Relaxed structures: Mg2SiO4

One point defect at a time was put into Mg2SiO4: O vacancy (3-fold site); Si vacancy; Mg interstitial. The perfect cell has 28 atoms. Its lattice was held, and the atoms relaxed.

A neutral O vacancy (3-fold site) in Mg2SiO4 (Pbam), 28-atom cell, relaxed in PBEsol (VASP):
27
Lattice="0 0 5.6307 5.0048 0 2.8153 0 8.7805 0" pbc="T T T"
O 1.134 0.437 1.408
Mg 0.316 2.746 1.408
Mg 2.186 7.206 1.408
O 4.316 1.616 2.812
O 1.808 2.777 2.804
Si 2.485 4.406 2.797
O 3.187 6.021 2.806
O 0.69 7.155 2.808
Si 5.003 8.775 2.816
O 1.133 0.427 4.223
Mg 2.826 1.603 4.223
Mg 0.331 2.799 4.223
O 3.636 3.965 4.223
O 1.369 4.829 4.223
Mg 4.703 5.94 4.223
Mg 2.18 7.158 4.223
O 3.873 8.352 4.223
O 4.316 1.616 5.634
O 1.808 2.777 5.642
Si 2.485 4.406 5.649
O 3.187 6.021 5.64
O 0.69 7.155 5.638
Si 5.003 8.775 5.63
Mg 2.835 1.623 7.038
O 3.637 3.961 7.038
Mg 4.68 5.993 7.038
O 3.882 8.345 7.038

A neutral Si vacancy in Mg2SiO4 (Pbam), 28-atom cell, spin-polarized, relaxed in PBEsol (VASP):
{"group": "C2/m", "cell": {"a": 10.01, "b": 5.631, "c": 8.781, "beta": 90.0}, "sites": [["Mg", "8j", 0.0369, 0.2487, 0.3127], ["Mg", "8j", 0.2098, 0.2493, 0.8243], ["O", "4i", 0.0634, 0.5, 0.8079], ["O", "4i", 0.0733, 0, 0.7934], ["O", "4i", 0.1862, 0.5, 0.3197], ["O", "4i", 0.1878, 0, 0.3098], ["O", "8j", 0.1253, 0.2976, 0.049], ["O", "8j", 0.1353, 0.2484, 0.5424], ["Si", "2b", 0, 0.5, 0], ["Si", "4i", 0.2486, 0, 0.497]]}

A neutral Mg interstitial in Mg2SiO4 (Pbam), 28-atom cell, relaxed in PBEsol (VASP):
29
Lattice="0 0 5.6307 5.0048 0 2.8153 0 8.7805 0" pbc="T T T"
O 1.741 0.289 1.366
Mg 2.63 2.014 1.501
Mg 0.075 2.69 1.486
O 1.376 4.968 1.469
Mg 2.28 6.936 1.481
Si 0.845 0.085 2.848
Si 4.898 8.563 2.836
O 4.278 1.426 2.859
O 1.532 2.893 2.865
Si 2.421 4.446 2.865
O 3.318 5.88 2.866
O 0.933 7.144 2.862
O 3.952 7.996 4.097
Mg 2.62 2.002 4.231
Mg 0.08 2.696 4.244
O 3.446 3.85 4.215
O 1.375 4.966 4.263
Mg 4.756 6.116 4.272
Mg 2.264 6.925 4.254
O 1.627 0.313 4.433
Mg 3.404 0.1 5.674
O 3.842 1.938 5.68
O 1.459 2.935 5.683
Si 2.396 4.403 5.681
O 3.317 5.886 5.677
O 0.87 7.118 5.691
O 3.452 3.857 7.144
Mg 4.754 6.091 7.089
O 4.002 7.966 7.206
